Ag8Ni7Al (P3m1)

Ag8Ni7Al was modelled from Ag8Cu7Al (P3m1; itself made from Ag by substitution) by replacing Cu by Ni.

Structure relaxed by PBE in the program VASP. Relaxed separately: the machine-learned potential SevenNet-0.

Computing times, on virtual CPUs of a shared server
Method | k-points | One run
PBE (VASP) | 13×13×1 | 4.5 min on 16 CPUs
SevenNet-0 | n/a | under 1 s on 1 CPU
One run is the wall time to compute the 16-atom cell from scratch, at fixed geometry with those k-points, plus any analysis of its bands, orbitals and charges, which differs between methods.

The density of states is a broadened average over interpolated bands, and can be 20% or more from the value at the Fermi level itself. The spins were started parallel, and another order may lie lower.

Property | PBE | SevenNet-0
Formation energy (eV/atom) | 0.136 | 0.116
Spin moment per atom (μB) | 0.12 | n/a
Volume per atom (Å³) | 14.63 | 14.66
Bulk modulus (GPa) | n/a | 125
Density of states within 0.4 eV of E_F (states/eV per atom) | 0.88 | n/a

It has no band gap in PBE, and the states at the Fermi level are mainly Ni d.

At 0 K, SevenNet-0 finds it unstable, with imaginary vibration in a supercell of 64 atoms (down to 49i cm⁻¹). In PBE it is unstable against its elements.

The crystal is trigonal (P3m1). Its primitive cell in POSCAR format:
Ag8Ni7Al
1.0
1.3865 2.4015 0
1.3865 -2.4015 0
0 0 -35.1596
Al Ni Ag
1 7 8
Direct
0.3333 0.6667 0.5346
0.3333 0.6667 0.1596
0.6667 0.3333 0.3559
0.6667 0.3333 0.4822
0.6667 0.3333 0.5869
0.6667 0.3333 0.7131
0.6667 0.3333 0.8395
0.3333 0.6667 0.8907
0.3333 0.6667 0.0257
0.6667 0.3333 0.0971
0.6667 0.3333 0.222
0.3333 0.6667 0.2936
0.3333 0.6667 0.4184
0.3333 0.6667 0.6507
0.3333 0.6667 0.7758
0.6667 0.3333 0.9542